Monoclinic Zn2Ta2VO8 from first principles

The starting structure is that of MnZn2Ta2O8 (C2/c), with Mn replaced by V.

Method
VASP relaxed the atoms and the lattice in PBE+U, with PBE PAW potentials (O, V_pv, Zn, Ta_pv), a 520 eV cutoff, Gaussian smearing of 0.05 eV, U = 3.25 eV on V d and 4×4×4 k-points along the computed cell's own vectors. r2SCAN was run once at that geometry, with no U, from the same starting spins. The spins are collinear and spin–orbit coupling is left out, so no moment has an orbital part. An atom's moment is the part within a sphere round it, so the atoms' moments needn't add up to the cell's. In a test, such moments on V to Ni lay typically 0.2 to 0.4 μB from measured ordered moments. In a test, a search of spin orders like the one below ended with antiparallel spins for three in four known antiferromagnets, and with parallel ones for seven in eight ferromagnets.

Computing times, on virtual CPUs of a shared server
Method | k-points | Work | Runs | Total CPU time
PBE+U (VASP) | 4×4×4 | 1 cell of 26 atoms, relaxed | 5 | 4.8 h
r2SCAN (VASP) | 4×4×4 | 1 cell of 26 atoms, fixed geometry | 1 | 1.8 h
A total includes any relaxation, mostly from another method's geometry, and further runs for band edges, spin states, other properties or references, whose cells and meshes can differ.

The PBE+U formation energy is against the pure elements, each relaxed by the same method but with no U on V. It includes the fitted corrections of Wang et al. (2021) that the Materials Project uses: −0.687 eV for each O and −1.700 eV for each V. In a test on known compounds, such values lay typically 0.05 eV per atom from measured enthalpies, and over 0.18 in one case of ten. It doesn't show whether the crystal is stable against other compounds.

Results
Net spin moment of the 26-atom cell: PBE+U gives 0.00 μB, r2SCAN gives 0.00 μB
Formation energy: PBE+U gives −2.696 eV/atom
Volume: PBE+U gives 11.89 Å³ per atom

In PBE+U the state given has antiparallel spins that cancel, and a gap at the computed k-points. Its spins started with sizes of 3 μB on V. The crystal was first relaxed from a start with parallel spins, and one other pattern of signs was then tried at that geometry. That lay 38 meV per atom of V below the first state, so it was relaxed in its turn and is the one given. The first had parallel spins, with a net moment of 6.00 μB for this cell. An order that wasn't tried may lie lower. The relaxation kept the symmetry of the atoms and their starting spins. Any distortions of under 0.02 Å were then averaged out.

Structure
The crystal is monoclinic (C2/c). Its 26-atom cell in POSCAR format:
Zn2Ta2VO8
1.0
9.7639 -2.9795 0.0306
9.7639 2.9795 0.0306
0.0005 0 5.3142
O V Zn Ta
16 2 4 4
Direct
0.957 0.1847 0.0669
0.8153 0.043 0.4331
0.043 0.8153 0.9331
0.1847 0.957 0.5669
0.6864 0.4336 0.5958
0.5664 0.3136 0.9042
0.3136 0.5664 0.4042
0.4336 0.6864 0.0958
0.0734 0.2817 0.4298
0.7183 0.9266 0.0702
0.544 0.844 0.3583
0.156 0.456 0.1417
0.456 0.156 0.6417
0.844 0.544 0.8583
0.2817 0.0734 0.9298
0.9266 0.7183 0.5702
0.3569 0.6431 0.75
0.6431 0.3569 0.25
0.1297 0.4345 0.7713
0.5655 0.8703 0.7287
0.8703 0.5655 0.2287
0.4345 0.1297 0.2713
0.961 0.271 0.7323
0.729 0.039 0.7677
0.039 0.729 0.2677
0.271 0.961 0.2323

Spin moments in μB, in the same order of atoms:
PBE+U: 0.01 0.01 −0.01 −0.01 0.00 0.00 0.00 0.00 0.00 0.00 0.00 0.00 0.00 0.00 0.00 0.00 2.66 −2.66 0.00 0.00 0.00 0.00 0.00 0.00 0.00 0.00
r2SCAN: 0.01 0.01 −0.01 −0.01 0.00 0.00 0.00 0.00 0.00 0.00 0.00 0.00 0.00 0.00 0.00 0.00 2.56 −2.56 0.00 0.00 0.00 0.00 0.00 0.00 0.00 0.00